Trigonal Al3AsSb2 from first principles

This crystal was built from Ga3AsSb2 (P3m1; itself made from GaSb by substitution) by replacing Ga by Al.

Structure relaxed by PBEsol in our DFT code. Also run on that structure: the hybrid HSEsol (our DFT code). Relaxed separately: the machine-learned potential PET-OMAD-S.

Computing times, on virtual CPUs of a shared Intel Xeon (Granite Rapids) server
Method | k-points | One run
PBEsol (our DFT code) | 7×7×1 | 77 s on 1 CPU
r2SCAN+D3(BJ)-ATM (our DFT code) | 7×7×1 | 41 s on 1 CPU
HSEsol (our DFT code) | 4×4×1 | 6.2 min on 1 CPU
PET-OMAD-S | n/a | under 1 s on 1 CPU
One run is the wall time to compute the 12-atom cell from scratch, at fixed geometry with those k-points, plus any analysis of its bands, orbitals and charges, which differs between methods.

The crystal is trigonal (P3m1). Its primitive cell in extended XYZ format, in Å:
12
Lattice="4.2289 0 0 -2.1144 3.6623 0 0 0 20.911" pbc="T T T"
Al 0 0 3.49
Al 2.114 1.221 20.779
Al 0 0 10.744
Al 2.114 1.221 7.113
Al 0 0 17.149
Al 2.114 1.221 13.949
As 0 0 13.218
As 2.114 1.221 16.425
Sb 0 0 6.154
Sb 2.114 1.221 2.531
Sb 2.114 1.221 9.775
Sb 0 0 19.818

Property | PBEsol | HSEsol | PET-OMAD-S
Band gap (eV) | 0.28 | 0.90 | n/a
Formation energy (eV/atom) | −0.186 | n/a | −0.190
Volume per atom (Å³) | 26.99 | n/a | 26.97
Bulk modulus (GPa) | 58 | n/a | 55

The PBEsol gap is so narrow that the bands may be crossed or inverted. Local-orbital BLYP+D3 in the program SIESTA disagrees on the formation energy, giving −0.503 eV/atom. r2SCAN+D3(BJ)-ATM in our DFT code disagrees on the formation energy, giving −0.314 eV/atom. Local-orbital revPBE+D3(BJ) in the program CP2K has no result, as it failed a test of convergence.

At 0 K, PBEsol finds no imaginary vibration at the zone centre.